Relaxed structures: KYS2

The amount of As in KYS2 was varied, by putting it in place of one S atom in cells of 28, 16 and 8 atoms. In each cell the atoms and the lattice relaxed.

As substituting for S in KYS2 (R-3m), 7.14% As, spin-polarized, relaxed in PBE (VASP):
{"group": "R3", "cell": {"a": 10.769, "c": 22.16}, "sites": [["As", "3a", 0, 0, 0.2614], ["K", "3a", 0, 0, 0.4998], ["K", "9b", 0.0499, 0.2472, 0.1652], ["K", "9b", 0.1411, 0.7117, 0.5007], ["S", "3a", 0, 0, 0.7343], ["S", "9b", 0.0456, 0.2359, 0.9337], ["S", "9b", 0.0484, 0.237, 0.3997], ["S", "9b", 0.1432, 0.7121, 0.2667], ["S", "9b", 0.1447, 0.7165, 0.7343], ["Y", "3a", 0, 0, 0.0006], ["Y", "9b", 0.0459, 0.2369, 0.6668], ["Y", "9b", 0.1383, 0.7157, 0.0007]]}

As substituting for S in KYS2 (R-3m), 12.5% As, spin-polarized, relaxed in PBE (VASP):
{"group": "R3m", "cell": {"a": 8.123, "c": 22.441}, "sites": [["As", "3a", 0, 0, 0.2601], ["K", "3a", 0, 0, 0.5017], ["K", "9b", 0.0075, 0.5038, 0.4981], ["S", "3a", 0, 0, 0.7341], ["S", "9b", 0.1669, 0.3339, 0.601], ["S", "9b", 0.167, 0.334, 0.0671], ["Y", "3a", 0, 0, 0.0006], ["Y", "9b", 0.168, 0.336, 0.335]]}

As substituting for S in KYS2 (R-3m), 25% As, relaxed in PBE (VASP):
8
Lattice="2.0091 3.4799 0 -2.0091 3.4799 0 2.0091 -1.16 15.4226" pbc="T T T"
Y 2.009 3.48 0.069
S 0 4.64 1.576
K 0 2.32 3.754
S 2.009 3.48 5.994
Y 0 4.64 7.459
As 0 2.32 9.349
K 2.009 3.48 11.773
S 2.009 1.16 14.005
